Relaxed structures: Bi2OS2

In Bi2OS2, every S atom was replaced by Se or Te. Each began in the structure of Bi2OS2, and the atoms and the lattice relaxed within its symmetry.

Bi2OS2 (C2/m), relaxed in r2SCAN+D3(BJ):
{"group": "C2/m", "cell": {"a": 10.984, "b": 4.107, "c": 10.56, "beta": 102.08}, "sites": [["Bi", "4i", 0.1121, 0, 0.3831], ["Bi", "4i", 0.1983, 0, 0.8631], ["O", "4i", 0.2419, 0, 0.0703], ["S", "4i", 0.083, 0.5, 0.2048], ["S", "4i", 0.1525, 0.5, 0.5899]]}

Bi2OS2 (C2/m), relaxed in HSE06+D3(BJ):
{"group": "C2/m", "cell": {"a": 10.686, "b": 4.01, "c": 10.487, "beta": 103.7}, "sites": [["Bi", "4i", 0.1039, 0, 0.3822], ["Bi", "4i", 0.2029, 0, 0.8597], ["O", "4i", 0.2288, 0, 0.0677], ["S", "4i", 0.0706, 0.5, 0.2017], ["S", "4i", 0.1548, 0.5, 0.5915]]}

Bi2OSe2 (C2/m), relaxed in rVV10:
{"group": "C2/m", "cell": {"a": 11.553, "b": 4.232, "c": 11.074, "beta": 104.32}, "sites": [["Bi", "4i", 0.1083, 0, 0.378], ["Bi", "4i", 0.2081, 0, 0.8651], ["O", "4i", 0.2353, 0, 0.0672], ["Se", "4i", 0.0628, 0.5, 0.1884], ["Se", "4i", 0.1485, 0.5, 0.5929]]}

Bi2OSe2 (C2/m), relaxed in HSE06+D3(BJ):
{"group": "C2/m", "cell": {"a": 11.087, "b": 4.104, "c": 10.713, "beta": 104.46}, "sites": [["Bi", "4i", 0.1036, 0, 0.3779], ["Bi", "4i", 0.2046, 0, 0.8639], ["O", "4i", 0.2351, 0, 0.0673], ["Se", "4i", 0.0633, 0.5, 0.1877], ["Se", "4i", 0.1506, 0.5, 0.5928]]}

Bi2OTe2 (C2/m), relaxed in rVV10:
{"group": "C2/m", "cell": {"a": 12.353, "b": 4.393, "c": 11.534, "beta": 104.71}, "sites": [["Bi", "4i", 0.1091, 0, 0.3757], ["Bi", "4i", 0.2126, 0, 0.8728], ["O", "4i", 0.2458, 0, 0.0665], ["Te", "4i", 0.0554, 0.5, 0.1748], ["Te", "4i", 0.1457, 0.5, 0.5966]]}

Bi2OTe2 (C2/m), relaxed in HSE06+D3(BJ):
{"group": "C2/m", "cell": {"a": 11.774, "b": 4.238, "c": 11.189, "beta": 105.13}, "sites": [["Bi", "4i", 0.1025, 0, 0.3753], ["Bi", "4i", 0.2086, 0, 0.8713], ["O", "4i", 0.242, 0, 0.0658], ["Te", "4i", 0.0544, 0.5, 0.1737], ["Te", "4i", 0.1476, 0.5, 0.5963]]}

Bi2OSe2 (C2/m), held on the lattice of Bi2OS2, relaxed in r2SCAN+D3(BJ):
{"group": "C2/m", "cell": {"a": 10.985, "b": 4.107, "c": 10.559, "beta": 102.17}, "sites": [["Bi", "4i", 0.1036, 0, 0.3789], ["Bi", "4i", 0.1986, 0, 0.8646], ["O", "4i", 0.2383, 0, 0.0706], ["Se", "4i", 0.066, 0.5, 0.1874], ["Se", "4i", 0.1495, 0.5, 0.596]]}

Bi2OSe2 (C2/m), held on the lattice of Bi2OS2, relaxed in rVV10:
{"group": "C2/m", "cell": {"a": 11.073, "b": 4.104, "c": 10.894, "beta": 103.88}, "sites": [["Bi", "4i", 0.0989, 0, 0.3772], ["Bi", "4i", 0.2069, 0, 0.8628], ["O", "4i", 0.2211, 0, 0.0659], ["Se", "4i", 0.0515, 0.5, 0.1835], ["Se", "4i", 0.1496, 0.5, 0.5967]]}

Bi2OSe2 (C2/m), held on the lattice of Bi2OS2, relaxed in HSE06+D3(BJ):
{"group": "C2/m", "cell": {"a": 10.688, "b": 4.007, "c": 10.492, "beta": 103.8}, "sites": [["Bi", "4i", 0.0957, 0, 0.3774], ["Bi", "4i", 0.2035, 0, 0.8615], ["O", "4i", 0.2248, 0, 0.0672], ["Se", "4i", 0.0539, 0.5, 0.1832], ["Se", "4i", 0.1517, 0.5, 0.5962]]}
